Relaxed structures: Zr3Si3N8

In Zr3Si3N8, every Zr atom was replaced by Ge, Sn or Hf. Each began in the structure of Zr3Si3N8, and the atoms and the lattice relaxed within its symmetry.

Ge3Si3N8 (C2), relaxed in r2SCAN (VASP):
{"group": "C2", "cell": {"a": 9.356, "b": 6.633, "c": 6.572, "beta": 134.48}, "sites": [["Ge", "2a", 0, 0.1342, 0], ["Ge", "4c", 0.1207, 0.7475, 0.8714], ["N", "4c", 0.0371, 0.9729, 0.2601], ["N", "4c", 0.0374, 0.5189, 0.3218], ["N", "4c", 0.2153, 0.2165, 0.7377], ["N", "4c", 0.2243, 0.2918, 0.2004], ["Si", "2b", 0, 0.3673, 0.5], ["Si", "4c", 0.2488, 0.0018, 0.6196]]}

Sn3Si3N8 (C2), relaxed in PBEsol (VASP):
{"group": "C2", "cell": {"a": 9.705, "b": 7.028, "c": 6.754, "beta": 132.77}, "sites": [["N", "4c", 0.0434, 0.9842, 0.2658], ["N", "4c", 0.0452, 0.4947, 0.3295], ["N", "4c", 0.2093, 0.2114, 0.7168], ["N", "4c", 0.2456, 0.3045, 0.2362], ["Si", "2b", 0, 0.352, 0.5], ["Si", "4c", 0.2397, 0.003, 0.6012], ["Sn", "2a", 0, 0.1681, 0], ["Sn", "4c", 0.1066, 0.7423, 0.8652]]}

Ge3Si3N8 (C2), held on the lattice of Zr3Si3N8, relaxed in r2SCAN (VASP):
{"group": "C2", "cell": {"a": 9.319, "b": 7.371, "c": 6.676, "beta": 133.43}, "sites": [["Ge", "2a", 0, 0.1339, 0], ["Ge", "4c", 0.1148, 0.7486, 0.8672], ["N", "4c", 0.0384, 0.5238, 0.3262], ["N", "4c", 0.0407, 0.968, 0.2596], ["N", "4c", 0.2109, 0.2099, 0.7347], ["N", "4c", 0.2221, 0.2978, 0.1983], ["Si", "2b", 0, 0.3683, 0.5], ["Si", "4c", 0.2469, 0.0008, 0.6219]]}

Ge3Si3N8 (C2), held on the lattice of Zr3Si3N8, relaxed in PBEsol (VASP):
{"group": "C2", "cell": {"a": 9.277, "b": 7.362, "c": 6.658, "beta": 133.55}, "sites": [["Ge", "2a", 0, 0.1335, 0], ["Ge", "4c", 0.1141, 0.7484, 0.8668], ["N", "4c", 0.0374, 0.5241, 0.3247], ["N", "4c", 0.0396, 0.9682, 0.2586], ["N", "4c", 0.2115, 0.2104, 0.7353], ["N", "4c", 0.2226, 0.297, 0.1991], ["Si", "2b", 0, 0.3686, 0.5], ["Si", "4c", 0.2467, 0.0008, 0.6227]]}
